Trigonal Sc3SbBi2 from first principles

Sc3SbBi2 was modelled from Y3PBi2 (P-3m1) by replacing P by Sb, then replacing Y by Sc.

Structure relaxed by r2SCAN in our DFT code. Relaxed separately: the hybrid HSE06 (our DFT code), PBEsol (VASP) and the machine-learned potential MACE-MPA-0.

Computing times, on virtual CPUs of a shared Intel Xeon server
Method | k-points | One run
r2SCAN (our DFT code) | 10×10×4 | 2.5 min on 1 CPU
r2SCAN (VASP) | 10×10×4 | not given
PBEsol (VASP) | 10×10×4 | not given
OFR2 (VASP) | 10×10×4 | not given
r2SCAN+SOC (our DFT code) | 10×10×4 | 93 s on 2 CPUs
HSE06 (our DFT code) | 8×8×3 | 69 s on 4 CPUs
HSE03+SOC (our DFT code) | 8×8×3 | 4.4 min on 16 CPUs
MACE-MPA-0 | n/a | under 1 s on 1 CPU
One run is the wall time to compute the 6-atom cell from scratch, at fixed geometry with those k-points, plus any analysis of its bands, orbitals and charges, which differs between methods.

HSE06 tends to make a metal's bands too wide and its moments too large, so a GGA is often nearer to measurement. The density of states is a broadened average over interpolated bands, and can be 20% or more from the value at the Fermi level itself.

The crystal is trigonal (P-3m1). Its primitive cell in JSON:
{"lattice_angstrom": [[4.2156, 0.0, 0.0], [-2.1078, 3.6508, 0.0], [0.0, 0.0, 10.3526]], "species": ["Sb", "Sc", "Sc", "Sc", "Bi", "Bi"], "fractional": [[0.0, 0.0, 0.5], [0.0, 0.0, 0.0], [0.3333, 0.6667, 0.3391], [0.6667, 0.3333, 0.6609], [0.3333, 0.6667, 0.8312], [0.6667, 0.3333, 0.1688]]}

Property | Method and value
Formation energy (eV/atom) | r2SCAN gives −0.951, HSE06 gives −0.958, PBEsol gives −0.814, MACE-MPA-0 gives −0.760
Volume per atom (Å³) | r2SCAN gives 26.55, HSE06 gives 26.37, PBEsol gives 25.62, MACE-MPA-0 gives 26.70
Bulk modulus (GPa) | HSE06 gives 67, MACE-MPA-0 gives 62
Density of states at E_F (states/eV per atom) | r2SCAN gives 0.16, HSE06 gives 0.12, PBEsol gives 0.20
Shear modulus (GPa) | HSE06 gives 37, MACE-MPA-0 gives 35
Debye temperature from elasticity (K) | HSE06 gives 256, MACE-MPA-0 gives 248

It has no band gap in r2SCAN, and the states at the Fermi level are mainly Sc d. It has none in HSE06 or HSE03+SOC either.

At 0 K, LDA in our DFT code finds no imaginary vibration at the zone centre.